Crystal record: WVS4 (Pmmn)

The starting structure is that of WS2 (P6_3/mmc), with 1/2 of the W replaced by V in one ordered arrangement.

rev-vdW-DF2: plane-wave DFT (VASP), gave the structure

Computing times, on virtual CPUs of a shared server
Method | k-points | One run
rev-vdW-DF2 (VASP) | 10×3×6 | 2.6 min on 8 CPUs
One run is the wall time to compute the 12-atom cell from scratch, at fixed geometry with those k-points, plus any analysis of its bands, orbitals and charges, which differs between methods.

The density of states is a broadened average over interpolated bands, and can be 20% or more from the value at the Fermi level itself. The formation energy's elemental references include the S8 molecule.

The crystal is orthorhombic (Pmmn). Its primitive cell in POSCAR format:
WVS4
1.0
3.166 0 0
0 12.0544 0
0 0 5.4964
S V W
8 2 2
Direct
0 0.1254 0.9234
0.5 0.6254 0.0766
0 0.8746 0.9234
0.5 0.3746 0.0766
0.5 0.1269 0.4102
0 0.6269 0.5898
0.5 0.8731 0.4102
0 0.3731 0.5898
0 0.5 0.9207
0.5 0 0.0793
0.5 0.5 0.4137
0 0 0.5863

Formation energy (eV/atom): rev-vdW-DF2 gives −0.995
Volume per atom (Å³): rev-vdW-DF2 gives 17.48
Density of states within 0.4 eV of E_F (states/eV per atom): rev-vdW-DF2 gives 0.45

It has no band gap in rev-vdW-DF2, and the states at the Fermi level are mainly V d and W d.